Relaxed structures: AgAlO2

One point defect at a time was put into AgAlO2: Ag vacancy; Al-on-Ag antisite; H interstitial. The perfect cell has 32 atoms. Its lattice was held, and the atoms relaxed.

A neutral Ag vacancy in AgAlO2 (P63/mmc), 32-atom cell, spin-polarized, relaxed in PBEsol (VASP):
{"group": "P-6m2", "cell": {"a": 5.764, "c": 12.18}, "sites": [["Ag", "1c", "1/3", "2/3", 0], ["Ag", "3j", 0.3347, 0.1673, 0], ["Ag", "3k", 0.5004, 0.0007, 0.5], ["Al", "2i", "2/3", "1/3", 0.2497], ["Al", "6n", 0.1638, 0.3275, 0.253], ["O", "2g", 0, 0, 0.3262], ["O", "2h", "1/3", "2/3", 0.173], ["O", "6n", 0.3372, 0.1686, 0.1699], ["O", "6n", 0.5009, 0.0017, 0.3303]]}

A neutral Al-on-Ag antisite in AgAlO2 (P63/mmc), 32-atom cell, relaxed in PBEsol (VASP):
{"group": "P-6m2", "cell": {"a": 5.764, "c": 12.18}, "sites": [["Ag", "1c", "1/3", "2/3", 0], ["Ag", "3j", 0.3327, 0.1664, 0], ["Ag", "3k", 0.5, 0, 0.5], ["Al", "1b", 0, 0, 0.5], ["Al", "2i", "2/3", "1/3", 0.25], ["Al", "6n", 0.1665, 0.3331, 0.2507], ["O", "2g", 0, 0, 0.3364], ["O", "2h", "1/3", "2/3", 0.1715], ["O", "6n", 0, 0.5, 0.3281], ["O", "6n", 0.3308, 0.1654, 0.1724]]}

A neutral H interstitial in AgAlO2 (P63/mmc), 32-atom cell, spin-polarized, relaxed in PBEsol (VASP):
{"group": "P-6m2", "cell": {"a": 5.764, "c": 12.18}, "sites": [["Ag", "1b", 0, 0, 0.5], ["Ag", "1c", "1/3", "2/3", 0], ["Ag", "3j", 0.3504, 0.1752, 0], ["Ag", "3k", 0.0008, 0.5004, 0.5], ["Al", "2i", "2/3", "1/3", 0.2522], ["Al", "6n", 0.1667, 0.3334, 0.2505], ["H", "1a", 0, 0, 0], ["O", "2g", 0, 0, 0.3285], ["O", "2h", "1/3", "2/3", 0.171], ["O", "6n", 0.0015, 0.5008, 0.3294], ["O", "6n", 0.3365, 0.1682, 0.1733]]}
